Relaxed structures: NiSb2

One point defect at a time was put into NiSb2: Ni vacancy; Sb vacancy; Sb interstitial. The perfect cell has 24 atoms. Its lattice was held, and the atoms relaxed.

A neutral Ni vacancy in NiSb2 (Pnnm), 24-atom cell, relaxed in PBE (VASP):
{"group": "C2/m", "cell": {"a": 10.47, "b": 15.548, "c": 8.242, "beta": 129.44}, "sites": [["Ni", "2b", 0, 0.5, 0], ["Ni", "4g", 0, 0.246, 0], ["Ni", "4h", 0, 0.1248, 0.5], ["Ni", "4h", 0, 0.3746, 0.5], ["Sb", "4i", 0.2125, 0, 0.6397], ["Sb", "4i", 0.2126, 0.5, 0.6504], ["Sb", "8j", 0.066, 0.1207, 0.8544], ["Sb", "8j", 0.0694, 0.3734, 0.8596], ["Sb", "8j", 0.2095, 0.249, 0.6432]]}

A neutral Sb vacancy in NiSb2 (Pnnm), 24-atom cell, relaxed in PBE (VASP):
23
Lattice="-5.2352 6.3652 0 -5.2352 -6.3652 0 5.2352 0 7.7742" pbc="T T T"
Sb -6.278 -2.427 0
Ni -0.124 -0.14 0
Ni -5.225 -0.032 0
Sb -4.084 2.29 0
Sb -6.502 3.959 0
Sb -3.752 -0.912 1.949
Sb -6.737 0.909 1.9
Sb -1.442 0.925 1.905
Ni -2.639 3.205 1.938
Sb -3.804 5.486 1.894
Ni -2.534 -3.141 2.062
Sb -1.126 4.139 3.814
Sb -4.081 -4.068 3.864
Ni -5.237 0.039 3.859
Ni -0.002 0.039 3.916
Sb -4.081 2.297 3.91
Sb -1.126 -2.226 3.96
Ni -2.534 3.224 5.712
Ni -2.639 -3.16 5.837
Sb 1.484 -0.912 5.825
Sb -1.442 -5.44 5.87
Sb -3.804 -0.879 5.88
Sb -1.502 0.909 5.874

A neutral Sb interstitial in NiSb2 (Pnnm), 24-atom cell, relaxed in PBE (VASP):
25
Lattice="-5.2352 6.3652 0 -5.2352 -6.3652 0 5.2352 0 7.7742" pbc="T T T"
Sb -6.463 -2.299 0.015
Sb -4.083 2.178 0.04
Sb -2.883 -3.397 1.944
Ni -1.348 -1.412 1.944
Sb -3.821 -0.628 1.944
Sb -6.688 0.535 1.944
Sb -1.305 1.084 1.944
Ni -2.676 3.149 1.944
Sb -3.905 5.341 1.944
Sb -4.083 2.178 3.847
Ni -5.267 -0.061 3.939
Ni -0.061 -0.085 3.906
Sb -1.228 4.066 3.872
Sb -1.027 -2.357 4.248
Sb 0.911 2.172 4.265
Sb -1.543 -5.572 5.812
Sb -3.83 -1.001 5.822
Sb 1.405 -1.001 5.84
Sb -1.543 0.794 5.85
Ni -2.662 3.097 5.771
Ni -2.662 -3.268 5.89
Sb 0.911 -4.193 7.396
Sb -1.027 4.008 7.413
Ni -0.031 -0.061 7.722
Ni -0.061 6.28 7.756
